Relaxed structures: SrAuSbSe3

Films of SrAuSbSe3 with (010) faces were cut to different thicknesses. Each has the bulk's composition, and bare surfaces. Indices refer to the conventional cell of the ordered crystal (P21/m). The in-plane lattice was held at the bulk's, and all atoms relaxed.

The (010) surface of SrAuSbSe3 (P21/m), 4.0 Å film, relaxed in PBEsol:
12
Lattice="9.6265 -0.0001 0 -2.6908 7.719 0 0 0 15" pbc="T T F"
Se 9.116 0.623 5.648
Se -1.499 4.954 5.915
Sb -0.027 2.804 6.758
Sr -0.189 7.494 7.097
Au 2.462 3.002 7.21
Se 2.301 5.771 7.398
Se 4.634 1.948 7.602
Au 4.474 4.717 7.79
Sr 7.125 0.225 7.903
Sb 6.963 4.914 8.242
Se 8.434 2.765 9.085
Se -2.181 7.096 9.352

The (010) surface of SrAuSbSe3 (P21/m), 6.0 Å film, relaxed in PBEsol:
18
Lattice="9.6265 -0.0001 0 -2.6908 7.719 0 0 0 17.0001" pbc="T T F"
Se 4.255 2.126 6.07
Se -0.006 1.193 6.523
Sb 6.856 4.74 6.509
Se -0.293 5.194 6.461
Sr 6.769 0.314 6.561
Au 3.568 4.301 7.028
Au 4.479 1.869 8.5
Se 7.266 2.887 8.5
Sb 0.265 3.05 8.5
Se 2.633 6.079 8.5
Se 6.336 6.523 8.5
Sr -0.48 7.51 8.5
Au 3.568 4.301 9.972
Sr 6.769 0.314 10.439
Se -0.006 1.193 10.477
Sb 6.856 4.74 10.491
Se -0.293 5.194 10.539
Se 4.255 2.126 10.93

The (010) surface of SrAuSbSe3 (P21/m), 8.0 Å film, relaxed in PBEsol:
24
Lattice="9.6265 -0.0001 0 -2.6908 7.719 0 0 0 19.0001" pbc="T T F"
Se -0.071 1.039 5.857
Se -1.567 4.637 5.973
Se 4.01 1.422 6.82
Sr 6.907 0.229 7.043
Au 2.982 3.603 7.173
Se 2.109 5.853 7.35
Sb 0.037 2.994 7.481
Sb 5.955 4.236 7.49
Sr -0.814 7.144 7.592
Se 7.345 2.506 8.913
Se 6.129 6.374 9.007
Au 4.425 1.459 9.258
Au 2.511 6.26 9.742
Se 0.807 1.344 9.993
Se -0.409 5.213 10.088
Sr 7.75 0.575 11.408
Sb 0.981 3.483 11.511
Sb 6.898 4.725 11.519
Se 4.826 1.866 11.65
Au 3.954 4.116 11.827
Sr 0.029 7.49 11.957
Se 2.926 6.297 12.181
Se 8.502 3.082 13.027
Se 7.007 6.679 13.143
